Relaxed structures: UBi2

The amount of Mg in UBi2 was varied, by putting it in place of one Bi atom (5-fold site) in cells of 24, 12 and 6 atoms. In each cell the atoms and the lattice relaxed.

UBi2 (P4/nmm), spin-polarized, not the ground state, relaxed in LDA (our DFT code):
{"group": "P4/nmm", "origin": 2, "cell": {"a": 4.374, "c": 8.708}, "sites": [["Bi", "2a", 0.25, 0.75, 0], ["Bi", "2c", 0.25, 0.25, 0.6446], ["U", "2c", 0.25, 0.25, 0.2831]]}

UBi2 (P4/nmm), spin-polarized, not the ground state, relaxed in MS-B86bl (VASP):
{"group": "P4/nmm", "origin": 2, "cell": {"a": 4.438, "c": 8.864}, "sites": [["Bi", "2a", 0.25, 0.75, 0], ["Bi", "2c", 0.25, 0.25, 0.6459], ["U", "2c", 0.25, 0.25, 0.2836]]}

Mg substituting for Bi (5-fold site) in UBi2 (P4/nmm), 6.25% Mg, spin-polarized, not the ground state, relaxed in PBEsol (our DFT code):
{"group": "I4mm", "cell": {"a": 8.874, "c": 17.448}, "sites": [["Bi", "2a", 0, 0, 0.0696], ["Bi", "4b", 0, 0.5, 0.0731], ["Bi", "8c", 0.2493, 0.2493, 0.4273], ["Bi", "8d", 0, 0.2487, 0.7458], ["Bi", "8d", 0, 0.25, 0.2512], ["Mg", "2a", 0, 0, 0.5905], ["U", "2a", 0, 0, 0.3934], ["U", "2a", 0, 0, 0.8892], ["U", "4b", 0, 0.5, 0.3921], ["U", "8c", 0.241, 0.241, 0.1075]]}

Mg substituting for Bi (5-fold site) in UBi2 (P4/nmm), 6.25% Mg, spin-polarized, not the ground state, relaxed in LDA (our DFT code):
{"group": "I4mm", "cell": {"a": 8.793, "c": 17.298}, "sites": [["Bi", "2a", 0, 0, 0.0697], ["Bi", "4b", 0, 0.5, 0.0725], ["Bi", "8c", 0.2489, 0.2489, 0.428], ["Bi", "8d", 0, 0.2486, 0.7461], ["Bi", "8d", 0, 0.2501, 0.2512], ["Mg", "2a", 0, 0, 0.586], ["U", "2a", 0, 0, 0.392], ["U", "2a", 0, 0, 0.8892], ["U", "4b", 0, 0.5, 0.3919], ["U", "8c", 0.2411, 0.2411, 0.1082]]}

Mg substituting for Bi (5-fold site) in UBi2 (P4/nmm), 12.5% Mg, spin-polarized, not the ground state, relaxed in PBEsol (our DFT code):
12
Lattice="-4.4486 4.4486 0 -4.4486 -4.4486 0 4.4486 0 8.6541" pbc="T T T"
U -4.449 -2.224 2.445
U -4.449 2.224 2.484
Bi -6.673 0 3.055
Bi -2.224 0 3.055
Bi 0 -2.224 5.621
Mg 0 2.224 5.829
U -2.224 0 6.161
U 2.224 0 6.161
Bi -2.247 -2.224 8.605
Bi -4.449 -0.023 8.605
Bi 0 0.023 8.605
Bi -2.201 2.224 8.605

Mg substituting for Bi (5-fold site) in UBi2 (P4/nmm), 12.5% Mg, spin-polarized, not the ground state, relaxed in LDA (our DFT code):
12
Lattice="-4.3971 4.3971 0 -4.3971 -4.3971 0 4.3971 0 8.6208" pbc="T T T"
U -4.397 -2.199 2.402
U -4.397 2.199 2.476
Bi -6.596 0 3.074
Bi -2.199 0 3.074
Bi 0 -2.199 5.583
Mg 0 2.199 5.698
U -2.199 0 6.164
U 2.199 0 6.164
Bi 0 0.025 8.582
Bi -2.173 2.199 8.582
Bi 2.173 2.199 8.582
Bi 0 4.372 8.582

Mg substituting for Bi (5-fold site) in UBi2 (P4/nmm), 25% Mg, spin-polarized, not the ground state, relaxed in PBEsol (our DFT code):
6
Lattice="4.4951 0 0 0 4.4951 0 0 0 8.4864" pbc="T T T"
U 0 2.248 2.445
Bi 2.248 0 2.955
Mg 0 2.248 5.791
U 2.248 0 5.991
Bi 0 0 8.381
Bi 2.248 2.248 8.381

Mg substituting for Bi (5-fold site) in UBi2 (P4/nmm), 25% Mg, spin-polarized, not the ground state, relaxed in LDA (our DFT code):
6
Lattice="4.4384 0 0 0 4.4384 0 0 0 8.4598" pbc="T T T"
U 0 2.219 2.408
Bi 2.219 0 2.992
Mg 0 2.219 5.675
U 2.219 0 6.017
Bi 0 0 8.374
Bi 2.219 2.219 8.374

Mg substituting for Bi (5-fold site) in UBi2 (P4/nmm), 25% Mg, spin-polarized, not the ground state, relaxed in MS-B86bl (VASP):
6
Lattice="4.5538 0 0 0 4.5538 0 0 0 8.5494" pbc="T T T"
U 0 2.277 2.465
Bi 2.277 0 2.957
U 2.277 0 5.99
Mg 0 2.277 5.955
Bi 0 0 8.415
Bi 2.277 2.277 8.415
